Monoclinic La3GeS2 from first principles

This crystal was built from La3GeS2 (Immm) by rearranging the S and Ge atoms into a pattern of space group C2/m.

The geometry is from r2SCAN (VASP, 500 eV cutoff) under symmetry constraints. Single-point runs followed with the hybrid HSE06 (VASP). Values from PBEsol (Quantum ESPRESSO) follow a separate relaxation.

Computing times, on virtual CPUs of a shared Intel Xeon server
Method | k-points | One run
r2SCAN (VASP) | 6×6×5 | not given
PBEsol (Quantum ESPRESSO) | 6×6×5 | 4.4 min on 16 CPUs
mTASK (VASP) | 6×6×5 | not given
HSE06 (VASP) | 6×6×6 | not given
One run is the wall time to compute the 12-atom cell from scratch, at fixed geometry with those k-points, plus any analysis of its bands, orbitals and charges, which differs between methods. HSE06 (VASP) takes its exact exchange from every second k-point along each axis.

The formation energy's elemental references include the S8 molecule. HSE06 tends to make a metal's bands too wide and its moments too large, so a GGA is often nearer to measurement. The density of states is a broadened average over interpolated bands, and can be 20% or more from the value at the Fermi level itself. The k-mesh alone can make changes of about 3% in the density of states, so its trend here is hardly resolved.

The crystal is monoclinic (C2/m). Its primitive cell in POSCAR format:
La3GeS2
1.0
-2.0966 -3.0239 -6.426
2.1815 3.0239 -6.3977
4.2435 -6.0233 0.0281
S Ge La
4 2 6
Direct
0.0852 0.5852 0.75
0.5852 0.0852 0.25
0.4179 0.9179 0.75
0.7525 0.2525 0.75
0.9185 0.4185 0.25
0.252 0.752 0.25
0.0022 0.0021 0.0008
0.5021 0.5022 0.4992
0.1683 0.1684 0.4992
0.6684 0.6683 0.0008
0.3342 0.3363 0.0012
0.8363 0.8342 0.4988

Method | Formation energy (eV/atom) | Volume per atom (Å³) | Density of states within 0.4 eV of E_F (states/eV per atom)
r2SCAN | −2.013 | 27.48 | 0.33
HSE06 | n/a | n/a | 0.27
PBEsol | −1.786 | 26.30 | 0.36

It has no band gap in r2SCAN, and the states at the Fermi level are mainly La d and La f. It has none in HSE06 either.

At 0 K, the machine-learned potential PET-OMAD-S finds no imaginary vibration at the zone centre. In r2SCAN another ordering, of space group C2/c, lies 10 meV/atom lower.